BaCuZn3 (Pm-3m)

This crystal was derived from BaPtZn3 (Pm-3m) by replacing Pt by Cu.

The geometry is from r2SCAN (our DFT code, 500 eV cutoff) under symmetry constraints. Values from the hybrid HSE06 (our DFT code), PBEsol (VASP) and LDA+SOC (our DFT code) follow a separate relaxation.

Computing times, on virtual CPUs of a shared AMD EPYC server
Method | k-points | One run
r2SCAN (our DFT code) | 7×7×7 | 24 s on 1 CPU
PBEsol (VASP) | 7×7×7 | not given
LDA+SOC (our DFT code) | 7×7×7 | 30 s on 1 CPU
LAK (VASP) | 7×7×7 | not given
HSE06 (our DFT code) | 6×6×6 | 38 s on 2 CPUs
One run is the wall time to compute the 5-atom cell from scratch, at fixed geometry with those k-points, plus any analysis of its bands, orbitals and charges, which differs between methods.

A machine-learned potential finds that this structure, once disturbed, distorts and gains at least 92 meV per atom. HSE06 tends to make a metal's bands too wide and its moments too large, so a GGA is often nearer to measurement. The density of states is a broadened average over interpolated bands, and can be 20% or more from the value at the Fermi level itself.

{"space_group": "Pm-3m (No. 221)", "abc_angstrom": [4.777, 4.777, 4.777], "angles": [90, 90, 90], "sites": [["Zn", "3c", 0, 0.5, 0.5], ["Ba", "1a", 0, 0, 0], ["Cu", "1b", 0.5, 0.5, 0.5]]}

Formation energy (eV/atom): r2SCAN gives −0.086, HSE06 gives −0.080, PBEsol gives −0.058, LDA+SOC gives −0.064
Volume per atom (Å³): r2SCAN gives 21.80, HSE06 gives 22.69, PBEsol gives 21.25, LDA+SOC gives 20.25
Bulk modulus (GPa): r2SCAN gives 51, HSE06 gives 44, PBEsol gives 53
Density of states at E_F (states/eV per atom): r2SCAN gives 0.57, HSE06 gives 0.52, PBEsol gives 0.62, LDA+SOC gives 0.61
Shear modulus (GPa): r2SCAN gives 27, HSE06 gives 24, PBEsol gives 28
Debye temperature from elasticity (K): r2SCAN gives 252, HSE06 gives 239, PBEsol gives 255
Highest phonon at Γ (cm⁻¹): HSE06 gives 240

It has no band gap in r2SCAN, and the states at the Fermi level are mainly Ba d and Zn p. It has none in HSE06 either.

At 0 K, PBEsol in our DFT code finds it unstable, with imaginary vibration at the zone centre (down to 42i cm⁻¹).